Relaxed structures: W2Se3S

In a sheet of W2Se3S, every S atom was replaced by O or Te. Each began in the structure of W2Se3S, and the atoms and the in-plane lattice relaxed within its symmetry.

A sheet of W2Se3S, relaxed in optB88-vdW (CP2K):
6
Lattice="3.2981 0 0 0 5.7086 0 0 0 16.4158" pbc="T T F"
Se 1.649 0.945 6.487
S 0 3.803 6.672
W 0 1.919 8.19
W 1.649 4.732 8.194
Se 1.649 0.945 9.878
Se 0 3.803 9.919

A sheet of W2Se3O, relaxed in PBE (GPAW):
6
Lattice="3.1926 0 0 0 5.4784 0 0 0 16.2648" pbc="T T F"
Se 1.596 0.897 6.29
O 0 3.651 6.966
W 0 1.888 8.03
W 1.596 4.497 8.058
Se 1.596 0.895 9.717
Se 0 3.668 9.846

A sheet of W2TeSe3, relaxed in optB88-vdW (CP2K):
6
Lattice="3.4052 0 0 0 5.8808 0 0 0 16.5395" pbc="T T F"
Te 0 3.914 6.421
Se 1.703 0.976 6.671
W 0 1.928 8.333
W 1.703 4.922 8.334
Se 1.703 0.981 10.016
Se 0 3.912 9.966
